Monoclinic In3AlN2Sb2 from first principles

In3AlN2Sb2 was modelled from In3AlN2As2 (Cm; itself made from InN by substitution) by replacing As by Sb.

Structure relaxed by r2SCAN in the program VASP. Relaxed separately: PBEsol (VASP) and the machine-learned potential PET-MAD-S 1.6.

Computing times, on virtual CPUs of a shared Intel Xeon server
Method | k-points | One run
r2SCAN (VASP) | 9×6×9 | not given
r2SCAN (GPAW) | 9×6×9 | 40 min on 8 CPUs
PBEsol (VASP) | 9×6×9 | not given
HSE06 (VASP) | 10×6×10 | not given
PET-MAD-S 1.6 | n/a | under 1 s on 1 CPU
One run is the wall time to compute the 8-atom cell from scratch, at fixed geometry with those k-points, plus any analysis of its bands, orbitals and charges, which differs between methods. HSE06 (VASP) takes its exact exchange from every second k-point along each axis.

The cell's proportions changed by 26% as it relaxed. A machine-learned potential finds that this structure, once disturbed, distorts and gains at least 19 meV per atom. The density of states is a broadened average over interpolated bands, and can be 20% or more from the value at the Fermi level itself.

The crystal is monoclinic (Cm). Its primitive cell in JSON:
{"lattice_angstrom": [[0.0, 3.3286, 0.0], [-3.3252, 0.0, 6.8542], [4.4394, -1.6643, 7.0307]], "species": ["N", "N", "Al", "Sb", "Sb", "In", "In", "In"], "fractional": [[0.4071, 0.8959, 0.8142], [0.7049, 0.9424, 0.4098], [0.957, 0.7966, 0.9139], [0.9618, 0.4206, 0.9236], [0.1558, 0.4969, 0.3117], [0.7672, 0.6104, 0.5344], [0.2535, 0.0427, 0.5069], [0.5528, 0.0344, 0.1055]]}

Property | Method and value
Formation energy (eV/atom) | r2SCAN gives −0.041, PBEsol gives 0.023, PET-MAD-S 1.6 gives −0.056
Volume per atom (Å³) | r2SCAN gives 22.39, PBEsol gives 21.87, PET-MAD-S 1.6 gives 22.09
Density of states at E_F (states/eV per atom) | r2SCAN gives 0.34, PBEsol gives 0.35

It has no band gap in r2SCAN. It has none in HSE06 either. r2SCAN-L in the program VASP has no result, as it failed a test of convergence.

At 0 K, PET-MAD-S 1.6 finds it unstable against strain.